CoPd4Ga2 (Pnma)

The starting structure is that of Pd5Ga2 (Pnma), with the Pd on one of its sites replaced by Co.

VASP relaxed the atoms and the lattice in PBE, with PBE PAW potentials (Co, Ga_d, Pd), a 520 eV cutoff, Gaussian smearing of 0.1 eV and 5×7×2 k-points along the computed cell's own vectors. The spins are collinear and spin–orbit coupling is left out, so no moment has an orbital part. An atom's moment is the part within a sphere round it, so the atoms' moments needn't add up to the cell's. In a test, such moments on V to Ni lay typically 0.2 to 0.4 μB from measured ordered moments. In a test, a search of spin orders like the one below ended with antiparallel spins for three in four known antiferromagnets, and with parallel ones for seven in eight ferromagnets.

Computing times, on virtual CPUs of a shared Intel Xeon server
Method | k-points | Work | Runs | Total CPU time
PBE (VASP) | 5×7×2 | 1 cell of 28 atoms, relaxed | 9 | 17 h
A total includes any relaxation, mostly from another method's geometry, and further runs for band edges, spin states, other properties or references, whose cells and meshes can differ.

The PBE formation energy is against the pure elements, each relaxed by the same method, and has no fitted corrections. In a test on known compounds, such values lay typically 0.05 eV per atom from measured enthalpies, and over 0.18 in one case of ten. It doesn't show whether the crystal is stable against other compounds.

Property | Method and value
Net spin moment of the 28-atom cell | PBE gives 0.00 μB
Formation energy | PBE gives −0.388 eV/atom
Volume | PBE gives 14.53 Å³ per atom

In PBE the state given has antiparallel spins that cancel, and no gap or one of under 0.1 eV. Its spins started with sizes of 2.5 μB on Co. The crystal was first relaxed from a start with parallel spins, and two other patterns of signs were then tried at that geometry. The lower lay 8 meV per atom of Co below the first state, so it was relaxed in its turn and is the one given. The first had parallel spins, with a net moment of 5.89 μB for this cell. So small a difference leaves the true order open. The relaxation kept the symmetry of the atoms and their starting spins. Any distortions of under 0.02 Å were then averaged out.

The crystal is orthorhombic (Pnma). Its 28-atom cell in extended XYZ format, in Å:
28
Lattice="5.4826 0 0 0 3.9036 0 0 0 19.0072" pbc="T T T"
Co 3.728 2.928 6.068
Co 1.754 0.976 12.94
Co 0.987 2.928 3.436
Co 4.496 0.976 15.571
Ga 3.792 2.928 8.621
Ga 1.69 0.976 10.386
Ga 1.051 2.928 0.883
Ga 4.432 0.976 18.125
Ga 1.002 2.928 6.098
Ga 4.48 0.976 12.909
Ga 3.744 2.928 3.405
Ga 1.739 0.976 15.602
Pd 3.204 2.928 14.1
Pd 2.279 0.976 4.907
Pd 0.463 2.928 14.41
Pd 5.02 0.976 4.597
Pd 0.935 2.928 8.938
Pd 4.548 0.976 10.069
Pd 3.676 2.928 0.566
Pd 1.807 0.976 18.441
Pd 3.012 2.928 11.368
Pd 2.47 0.976 7.639
Pd 0.271 2.928 17.143
Pd 5.212 0.976 1.864
Pd 3.032 2.928 16.798
Pd 2.451 0.976 2.209
Pd 0.29 2.928 11.713
Pd 5.192 0.976 7.294

Spin moments in μB, in the same order of atoms:
PBE: 1.50 −1.50 1.50 −1.50 −0.02 0.02 −0.02 0.02 −0.03 0.03 −0.03 0.03 −0.08 0.08 −0.08 0.08 0.00 0.00 0.00 0.00 −0.02 0.02 −0.02 0.02 −0.04 0.04 −0.04 0.04